Crystal record: Hf2Ti2In (Pmmn)

This crystal was derived from Ti4In (Immm) by making a 2 + 2 superlattice of Ti and Hf (100) planes ({100} on the underlying tetragonal axes).

Method
VASP relaxed the cell in r2SCAN, with PBE PAW potentials (Ti_sv, In_d, Hf_pv), a 450 eV cutoff, Gaussian smearing of 0.1 eV. That geometry also served for v2-sregTM (VASP). A copy was also relaxed with PBEsol (VASP) and the machine-learned potential PET-OMat-S.

Computing times, on virtual CPUs of a shared Intel Xeon server
Method | k-points | One run
r2SCAN (VASP) | 7×5×2 | 4.7 min on 16 CPUs
PBEsol (VASP) | 7×5×2 | 4.2 min on 8 CPUs
v2-sregTM (VASP) | 7×5×2 | 7.2 min on 16 CPUs
PET-OMat-S | n/a | under 1 s on 1 CPU
One run is the wall time to compute the 20-atom cell from scratch, at fixed geometry with those k-points, plus any analysis of its bands, orbitals and charges, which differs between methods.

v2-sregTM is a simplified and regularised form of Tao and Mo's meta-GGA. The density of states is a broadened average over interpolated bands, and can be 20% or more from the value at the Fermi level itself.

Structure
{"space_group": "Pmmn (No. 59, origin choice 1)", "abc_angstrom": [4.045, 15.408, 6.448], "angles": [90, 90, 90], "sites": [["Hf", "4e", 0, 0.2056, 0.6396], ["Ti", "4e", 0, 0.2052, 0.1113], ["Hf", "4e", 0, 0.4001, 0.6276], ["Ti", "4e", 0, 0.3951, 0.1188], ["In", "2a", 0, 0, 0.6421], ["In", "2a", 0, 0, 0.1081]]}

Properties
Property | Method and value
Formation energy (eV/atom) | r2SCAN gives −0.090, PBEsol gives −0.077, PET-OMat-S gives −0.061
Volume per atom (Å³) | r2SCAN gives 20.09, PBEsol gives 19.47, PET-OMat-S gives 20.24
Bulk modulus (GPa) | PET-OMat-S gives 98
Density of states within 0.4 eV of E_F (states/eV per atom) | r2SCAN gives 1.04, PBEsol gives 1.18, v2-sregTM gives 1.13

It has no band gap in r2SCAN, and the states at the Fermi level are mainly Ti d and Hf d.

Stability
At 0 K, PET-OMat-S finds no imaginary vibration in a supercell of 80 atoms.